Relaxed structures: VSe2

One point defect at a time was put into VSe2: V vacancy; Se vacancy; B interstitial. The perfect cell has 24 atoms. Its lattice was held, and the atoms relaxed.

A neutral V vacancy in VSe2 (P-3m1), 24-atom cell, spin-polarized, relaxed in PBE+D3(BJ) (GPAW):
{"group": "P-3m1", "cell": {"a": 6.605, "c": 11.954}, "sites": [["Se", "2d", "1/3", "2/3", 0.3664], ["Se", "2d", "1/3", "2/3", 0.8683], ["Se", "6i", 0.1636, 0.3272, 0.1251], ["Se", "6i", 0.1667, 0.3334, 0.6322], ["V", "1b", 0, 0, 0.5], ["V", "3e", 0, 0.5, 0], ["V", "3f", 0, 0.5, 0.5]]}

A neutral Se vacancy in VSe2 (P-3m1), 24-atom cell, spin-polarized, relaxed in PBE+D3(BJ) (GPAW):
{"group": "P3m1", "cell": {"a": 6.605, "c": 11.954}, "sites": [["Se", "1b", "1/3", "2/3", 0.8671], ["Se", "1c", "2/3", "1/3", 0.1316], ["Se", "1c", "2/3", "1/3", 0.6585], ["Se", "3d", 0.1685, 0.3369, 0.1325], ["Se", "3d", 0.1722, 0.3444, 0.62], ["Se", "3d", 0.3292, 0.1646, 0.8688], ["Se", "3d", 0.3341, 0.167, 0.3635], ["V", "1a", 0, 0, 0.0043], ["V", "1a", 0, 0, 0.5004], ["V", "3d", 0.5006, 0.0013, 0.9989], ["V", "3d", 0.5326, 0.0651, 0.5062]]}
